Trigonal ScMnO3 from first principles

This crystal was modelled from LaMnO3 (R-3c) by replacing La by Sc.

PBE: plane-wave DFT, gave the structure
MACE-MPA-0: machine-learned potential, relaxed for itself

Computing times, on virtual CPUs of a shared Intel Xeon (Granite Rapids) server
Method | k-points | One run
PBE | 7×7×7 | 1.8 min on 2 CPUs
r2SCAN | 7×7×7 | 2.3 min on 2 CPUs
HSE06 | 4×4×4 | 5.7 min on 2 CPUs
MACE-MPA-0 | n/a | under 1 s on 1 CPU
One run is the wall time to compute the 10-atom cell from scratch, at fixed geometry with those k-points, plus any analysis of its bands, orbitals and charges, which differs between methods.

A machine-learned potential finds that this structure, once disturbed, distorts and gains at least 107 meV per atom. The density of states is a broadened average over interpolated bands, and can be 20% or more from the value at the Fermi level itself. The formation energy's elemental references include antiferromagnetic fcc Mn. Bulk ScMnO3 was computed with parallel spins. At its relaxed geometry under PBE, the lower of two antiparallel starts ends about 40 meV per magnetic atom higher, and no other order was tried.

Trigonal, R-3c (No. 167, hexagonal axes), with a = 5.338 Å, c = 13.019 Å
O 18e (0, 0.6208, 1/4)
Mn 6b (0, 0, 0)
Sc 6a (0, 0, 1/4)

Property | Method and value
Formation energy (eV/atom) | PBE gives −2.442
Spin moment per atom (μB) | PBE gives 0.80
Volume per atom (Å³) | PBE gives 10.71, MACE-MPA-0 gives 10.98
Density of states at E_F (states/eV per atom) | PBE gives 0.12

It has no band gap in PBE, and the states at the Fermi level are mainly Mn d and O p.

At 0 K, MACE-MPA-0 finds it unstable, with imaginary vibration at the zone centre (down to 233i cm⁻¹).